Relaxed structures: Mn6InGa3Al2

In Mn6InGa3Al2, every Mn atom was replaced by Fe or Co. Each began in the structure of Mn6InGa3Al2, and the atoms and the lattice relaxed within its symmetry.

Mn6InGa3Al2 (Cm), spin-polarized, relaxed in PBEsol (VASP):
{"group": "Cm", "cell": {"a": 7.716, "b": 7.223, "c": 6.07, "beta": 108.47}, "sites": [["Al", "2a", 0.4978, 0, 0.9991], ["Al", "2a", 0.4997, 0.5, 0.9923], ["Ga", "2a", 0.1687, 0.5, 0.6776], ["Ga", "2a", 0.1688, 0, 0.6702], ["Ga", "2a", 0.332, 0, 0.329], ["In", "2a", 0.3332, 0.5, 0.3323], ["Mn", "4b", 0.0836, 0.2503, 0.3348], ["Mn", "4b", 0.2483, 0.2421, 0.9938], ["Mn", "4b", 0.418, 0.2406, 0.6711]]}

Mn6InGa3Al2 (Cm), spin-polarized, relaxed in r2SCAN (GPAW):
{"group": "Cm", "cell": {"a": 7.778, "b": 7.61, "c": 6.105, "beta": 108.51}, "sites": [["Al", "2a", 0.0009, 0, 0.9924], ["Al", "2a", 0.4965, 0, 0.9982], ["Ga", "2a", 0.1667, 0.5, 0.6771], ["Ga", "2a", 0.1706, 0, 0.6709], ["Ga", "2a", 0.3324, 0, 0.33], ["In", "2a", 0.3332, 0.5, 0.333], ["Mn", "4b", 0.083, 0.25, 0.3323], ["Mn", "4b", 0.2487, 0.2435, 0.9952], ["Mn", "4b", 0.4181, 0.2431, 0.6716]]}

Fe6InGa3Al2 (Cm), spin-polarized, relaxed in r2SCAN (GPAW) (doubtful):
{"group": "Cm", "cell": {"a": 7.568, "b": 7.663, "c": 5.959, "beta": 108.49}, "sites": [["Al", "2a", 0.0037, 0, 0.9918], ["Al", "2a", 0.4938, 0, 0.9994], ["Fe", "4b", 0.0813, 0.25, 0.3257], ["Fe", "4b", 0.2479, 0.2474, 0.9923], ["Fe", "4b", 0.4201, 0.2456, 0.6796], ["Ga", "2a", 0.1643, 0.5, 0.6766], ["Ga", "2a", 0.1725, 0, 0.6679], ["Ga", "2a", 0.3333, 0, 0.3329], ["In", "2a", 0.3337, 0.5, 0.336]]}

Co6InGa3Al2 (Cm), relaxed in r2SCAN (GPAW):
{"group": "Cm", "cell": {"a": 8.185, "b": 5.783, "c": 6.446, "beta": 108.43}, "sites": [["Al", "2a", 0, 0, 0.9975], ["Al", "2a", 0.4994, 0, 0.0011], ["Co", "4b", 0.0835, 0.25, 0.3342], ["Co", "4b", 0.2477, 0.2437, 0.9911], ["Co", "4b", 0.4189, 0.2426, 0.6751], ["Ga", "2a", 0.1671, 0, 0.6681], ["Ga", "2a", 0.1681, 0.5, 0.6719], ["Ga", "2a", 0.3322, 0, 0.3291], ["In", "2a", 0.3329, 0.5, 0.3317]]}
